NaCoF4 (Cmmm)

The starting structure is that of LiVF4 (Pmmn), with V replaced by Co and Li replaced by Na.

Method
Structure relaxed by PBEsol in the program Quantum ESPRESSO. Relaxed separately: local-orbital PBEsol+U (SIESTA; U = 4 eV on Co 3d) and the machine-learned potential PET-OMat-S.

Computing times, on virtual CPUs of a shared server
Method | k-points | One run
PBEsol (Quantum ESPRESSO) | 6×6×9 | 63 s on 4 CPUs
PBEsol+U (SIESTA) | 6×6×9 | not given
PET-OMat-S | n/a | under 1 s on 1 CPU
One run is the wall time to compute the 6-atom cell from scratch, at fixed geometry with those k-points, plus any analysis of its bands, orbitals and charges, which differs between methods.

The spins were started parallel, and another order may lie lower.

Properties
Band gap (eV): PBEsol gives 0.41, PBEsol+U gives 2.16
Formation energy (eV/atom): PBEsol gives −2.116
Spin moment per atom (μB): PBEsol gives 0.67, PBEsol+U gives 0.67
Volume per atom (Å³): PBEsol gives 12.80, PBEsol+U gives 12.77, PET-OMat-S gives 13.15
Bulk modulus (GPa): PBEsol+U gives 52, PET-OMat-S gives 50
Shear modulus (GPa): PBEsol+U gives 15, PET-OMat-S gives 25
Debye temperature from elasticity (K): PBEsol+U gives 305, PET-OMat-S gives 382
Highest TO phonon at Γ (cm⁻¹): PBEsol gives 574, PBEsol+U gives 584, PET-OMat-S gives 560

In PBEsol the valence edge is mainly Co d; the conduction edge is mainly Co d.

Experiment
A sample of this composition has been made, with a cell that fits Pbcn (Fleischer et al., 1982).

Stability
At 0 K, PBEsol finds no imaginary vibration at the zone centre.

Structure
The crystal is orthorhombic (Cmmm). Its primitive cell in POSCAR format:
NaCoF4
1.0
3.445 -3.5689 0
3.445 3.5689 0
0 0 3.1233
F Na Co
4 1 1
Direct
0.1759 0.8241 0.5
0.8241 0.1759 0.5
0.2636 0.2636 0
0.7364 0.7364 0
0.5 0.5 0.5
0 0 0

Na has 6 F at 2.26 to 2.31 Å; Co has 6 F at 1.82 to 2.00 Å.